Relaxed structures: Ni4ZnAl3

In Ni4ZnAl3, one Al atom in 12 (site 1 of 2) was replaced by Ga, Cd or Pb. All runs used one cell of 32 atoms, in which the atoms and the lattice relaxed.

Ni4ZnAl3 (P4/mmm), relaxed in vdW-DF3-opt2 (Quantum ESPRESSO):
{"group": "P4/mmm", "cell": {"a": 2.879, "c": 11.36}, "sites": [["Al", "1d", 0.5, 0.5, 0.5], ["Al", "2h", 0.5, 0.5, 0.2478], ["Ni", "2g", 0, 0, 0.1261], ["Ni", "2g", 0, 0, 0.3739], ["Zn", "1c", 0.5, 0.5, 0]]}

Ga substituting for Al (site 1 of 2) in Ni4ZnAl3 (P4/mmm), 1 in 12, relaxed in r2SCAN (our DFT code):
{"group": "I4/mmm", "cell": {"a": 5.732, "c": 22.788}, "sites": [["Al", "2a", 0, 0, 0], ["Al", "4c", 0, 0.5, 0], ["Al", "4e", 0, 0, 0.1252], ["Al", "4e", 0, 0, 0.374], ["Al", "8g", 0, 0.5, 0.1255], ["Ga", "2b", 0, 0, 0.5], ["Ni", "16m", 0.2497, 0.2497, 0.1862], ["Ni", "16m", 0.2499, 0.2499, 0.0627], ["Zn", "4d", 0, 0.5, 0.25], ["Zn", "4e", 0, 0, 0.25]]}

Ga substituting for Al (site 1 of 2) in Ni4ZnAl3 (P4/mmm), 1 in 12, relaxed in PBEsol (our DFT code):
{"group": "I4/mmm", "cell": {"a": 5.734, "c": 22.705}, "sites": [["Al", "2a", 0, 0, 0], ["Al", "4c", 0, 0.5, 0], ["Al", "4e", 0, 0, 0.1256], ["Al", "4e", 0, 0, 0.3737], ["Al", "8g", 0, 0.5, 0.1259], ["Ga", "2b", 0, 0, 0.5], ["Ni", "16m", 0.2497, 0.2497, 0.1865], ["Ni", "16m", 0.25, 0.25, 0.0628], ["Zn", "4d", 0, 0.5, 0.25], ["Zn", "4e", 0, 0, 0.25]]}

Ga substituting for Al (site 1 of 2) in Ni4ZnAl3 (P4/mmm), 1 in 12, relaxed in vdW-DF3-opt2 (Quantum ESPRESSO):
{"group": "I4/mmm", "cell": {"a": 5.757, "c": 22.736}, "sites": [["Al", "2a", 0, 0, 0], ["Al", "4c", 0, 0.5, 0], ["Al", "4e", 0, 0, 0.1258], ["Al", "4e", 0, 0, 0.3734], ["Al", "8g", 0, 0.5, 0.1262], ["Ga", "2b", 0, 0, 0.5], ["Ni", "16m", 0.2497, 0.2497, 0.187], ["Ni", "16m", 0.2499, 0.2499, 0.4369], ["Zn", "4d", 0, 0.5, 0.25], ["Zn", "4e", 0, 0, 0.25]]}

Cd substituting for Al (site 1 of 2) in Ni4ZnAl3 (P4/mmm), 1 in 12, relaxed in r2SCAN (our DFT code):
{"group": "I4/mmm", "cell": {"a": 5.771, "c": 22.851}, "sites": [["Al", "2a", 0, 0, 0], ["Al", "4c", 0, 0.5, 0], ["Al", "4e", 0, 0, 0.1286], ["Al", "4e", 0, 0, 0.3738], ["Al", "8g", 0, 0.5, 0.1268], ["Cd", "2b", 0, 0, 0.5], ["Ni", "16m", 0.2405, 0.2405, 0.0662], ["Ni", "16m", 0.2483, 0.2483, 0.3125], ["Zn", "4d", 0, 0.5, 0.25], ["Zn", "4e", 0, 0, 0.2496]]}

Cd substituting for Al (site 1 of 2) in Ni4ZnAl3 (P4/mmm), 1 in 12, relaxed in PBEsol (our DFT code):
{"group": "I4/mmm", "cell": {"a": 5.77, "c": 22.765}, "sites": [["Al", "2a", 0, 0, 0], ["Al", "4c", 0, 0.5, 0], ["Al", "4e", 0, 0, 0.129], ["Al", "4e", 0, 0, 0.3739], ["Al", "8g", 0, 0.5, 0.1271], ["Cd", "2b", 0, 0, 0.5], ["Ni", "16m", 0.2403, 0.2403, 0.0662], ["Ni", "16m", 0.2479, 0.2479, 0.3122], ["Zn", "4d", 0, 0.5, 0.25], ["Zn", "4e", 0, 0, 0.2494]]}

Cd substituting for Al (site 1 of 2) in Ni4ZnAl3 (P4/mmm), 1 in 12, relaxed in vdW-DF3-opt2 (Quantum ESPRESSO):
{"group": "I4/mmm", "cell": {"a": 5.792, "c": 22.814}, "sites": [["Al", "2a", 0, 0, 0], ["Al", "4c", 0, 0.5, 0], ["Al", "4e", 0, 0, 0.1293], ["Al", "4e", 0, 0, 0.3737], ["Al", "8g", 0, 0.5, 0.1274], ["Cd", "2b", 0, 0, 0.5], ["Ni", "16m", 0.2401, 0.2401, 0.0665], ["Ni", "16m", 0.2478, 0.2478, 0.3118], ["Zn", "4d", 0, 0.5, 0.25], ["Zn", "4e", 0, 0, 0.2494]]}

Pb substituting for Al (site 1 of 2) in Ni4ZnAl3 (P4/mmm), 1 in 12, relaxed in r2SCAN (our DFT code):
{"group": "I4/mmm", "cell": {"a": 5.785, "c": 22.998}, "sites": [["Al", "2a", 0, 0, 0], ["Al", "4c", 0, 0.5, 0], ["Al", "4e", 0, 0, 0.1296], ["Al", "4e", 0, 0, 0.3704], ["Al", "8g", 0, 0.5, 0.128], ["Ni", "16m", 0.2406, 0.2406, 0.0675], ["Ni", "16m", 0.2493, 0.2493, 0.3117], ["Pb", "2b", 0, 0, 0.5], ["Zn", "4d", 0, 0.5, 0.25], ["Zn", "4e", 0, 0, 0.2496]]}

Pb substituting for Al (site 1 of 2) in Ni4ZnAl3 (P4/mmm), 1 in 12, relaxed in PBEsol (our DFT code):
{"group": "I4/mmm", "cell": {"a": 5.785, "c": 22.919}, "sites": [["Al", "2a", 0, 0, 0], ["Al", "4c", 0, 0.5, 0], ["Al", "4e", 0, 0, 0.13], ["Al", "4e", 0, 0, 0.3703], ["Al", "8g", 0, 0.5, 0.1282], ["Ni", "16m", 0.2403, 0.2403, 0.0676], ["Ni", "16m", 0.249, 0.249, 0.3115], ["Pb", "2b", 0, 0, 0.5], ["Zn", "4d", 0, 0.5, 0.25], ["Zn", "4e", 0, 0, 0.2495]]}

Pb substituting for Al (site 1 of 2) in Ni4ZnAl3 (P4/mmm), 1 in 12, relaxed in vdW-DF3-opt2 (Quantum ESPRESSO):
{"group": "I4/mmm", "cell": {"a": 5.807, "c": 22.963}, "sites": [["Al", "2a", 0, 0, 0], ["Al", "4c", 0, 0.5, 0], ["Al", "4e", 0, 0, 0.1303], ["Al", "4e", 0, 0, 0.3701], ["Al", "8g", 0, 0.5, 0.1285], ["Ni", "16m", 0.2402, 0.2402, 0.0678], ["Ni", "16m", 0.2489, 0.2489, 0.3112], ["Pb", "2b", 0, 0, 0.5], ["Zn", "4d", 0, 0.5, 0.25], ["Zn", "4e", 0, 0, 0.2494]]}
